Relaxed structures: TiSi3O8

The Si and Ti atoms of TiSi3O8 were arranged in different patterns on the sites that they share. All patterns used one cell of 24 atoms with 8 of these sites, and the atoms and the lattice relaxed.

TiSi3O8 (R3m), R3m order with 50% unlike pairs, relaxed in PBEsol (VASP):
{"group": "R3m", "cell": {"a": 5.38, "c": 26.951}, "sites": [["O", "3a", 0, 0, 0.3099], ["O", "3a", 0, 0, 0.8193], ["O", "9b", 0, 0.5, 0.565], ["O", "9b", 0.0128, 0.5064, 0.0583], ["Si", "3a", 0, 0, 0.25], ["Si", "3a", 0, 0, 0.3695], ["Si", "3a", 0, 0, 0.8795], ["Ti", "3a", 0, 0, 0.752]]}

TiSi3O8 (R3m), R3m order with 50% unlike pairs, relaxed in PBE (SIESTA):
{"group": "R3m", "cell": {"a": 5.433, "c": 27.161}, "sites": [["O", "3a", 0, 0, 0.3101], ["O", "3a", 0, 0, 0.8189], ["O", "9b", 0, 0.5, 0.5648], ["O", "9b", 0.0124, 0.5062, 0.0586], ["Si", "3a", 0, 0, 0.2499], ["Si", "3a", 0, 0, 0.3699], ["Si", "3a", 0, 0, 0.8791], ["Ti", "3a", 0, 0, 0.7519]]}

TiSi3O8 (R-3m), R-3m order with 50% unlike pairs, unstable to distortion according to a learned potential, relaxed in PBEsol (VASP):
{"group": "R-3m", "cell": {"a": 5.381, "c": 53.887}, "sites": [["O", "3a", 0, 0, 0], ["O", "3b", 0, 0, 0.5], ["O", "6c", 0, 0, 0.2453], ["O", "18h", 0.0001, 0.5001, 0.1275], ["O", "18h", 0.0126, 0.5063, 0.6258], ["Si", "6c", 0, 0, 0.0299], ["Si", "6c", 0, 0, 0.2152], ["Si", "6c", 0, 0, 0.4701], ["Ti", "6c", 0, 0, 0.2789]]}

TiSi3O8 (R-3m), R-3m order with 50% unlike pairs, unstable to distortion according to a learned potential, relaxed in PBE (SIESTA):
{"group": "R-3m", "cell": {"a": 5.434, "c": 54.309}, "sites": [["O", "3a", 0, 0, 0], ["O", "3b", 0, 0, 0.5], ["O", "6c", 0, 0, 0.2544], ["O", "18h", 0.0002, 0.5001, 0.6273], ["O", "18h", 0.0122, 0.5061, 0.1257], ["Si", "6c", 0, 0, 0.03], ["Si", "6c", 0, 0, 0.2846], ["Si", "6c", 0, 0, 0.47], ["Ti", "6c", 0, 0, 0.221]]}

TiSi3O8 (R-3m), R-3m order with 38% unlike pairs, unstable to distortion according to a learned potential, relaxed in PBEsol (VASP):
{"group": "R-3m", "cell": {"a": 5.382, "c": 53.8}, "sites": [["O", "3a", 0, 0, 0], ["O", "3b", 0, 0, 0.5], ["O", "6c", 0, 0, 0.2451], ["O", "18h", 0, 0.5, 0.8726], ["O", "18h", 0.0131, 0.5066, 0.3806], ["Si", "6c", 0, 0, 0.2151], ["Si", "6c", 0, 0, 0.275], ["Si", "6c", 0, 0, 0.4701], ["Ti", "6c", 0, 0, 0.0337]]}

TiSi3O8 (R-3m), R-3m order with 38% unlike pairs, unstable to distortion according to a learned potential, relaxed in PBE (SIESTA):
{"group": "R-3m", "cell": {"a": 5.435, "c": 54.252}, "sites": [["O", "3a", 0, 0, 0], ["O", "3b", 0, 0, 0.5], ["O", "6c", 0, 0, 0.2454], ["O", "18h", 0, 0.5, 0.8727], ["O", "18h", 0.0128, 0.5064, 0.3803], ["Si", "6c", 0, 0, 0.2153], ["Si", "6c", 0, 0, 0.2754], ["Si", "6c", 0, 0, 0.47], ["Ti", "6c", 0, 0, 0.0337]]}

TiSi3O8 (R-3m), R3m order with 12% unlike pairs, unstable to distortion according to a learned potential, relaxed in PBEsol (VASP):
{"group": "R-3m", "cell": {"a": 5.328, "c": 54.487}, "sites": [["O", "6c", 0, 0, 0.1174], ["O", "6c", 0, 0, 0.3724], ["O", "9d", 0, 0.5, 0.5], ["O", "9e", 0, 0.5, 0], ["O", "18h", 0.0001, 0.5001, 0.2553], ["Si", "6c", 0, 0, 0.0876], ["Si", "6c", 0, 0, 0.3428], ["Si", "6c", 0, 0, 0.4019], ["Ti", "6c", 0, 0, 0.1509]]}

TiSi3O8 (R-3m), R3m order with 12% unlike pairs, unstable to distortion according to a learned potential, relaxed in PBE (SIESTA):
{"group": "R-3m", "cell": {"a": 5.385, "c": 54.916}, "sites": [["O", "6c", 0, 0, 0.1276], ["O", "6c", 0, 0, 0.3823], ["O", "9d", 0, 0.5, 0.5], ["O", "9e", 0, 0.5, 0], ["O", "18h", 0.0002, 0.5001, 0.7551], ["Si", "6c", 0, 0, 0.0979], ["Si", "6c", 0, 0, 0.1572], ["Si", "6c", 0, 0, 0.4121], ["Ti", "6c", 0, 0, 0.349]]}
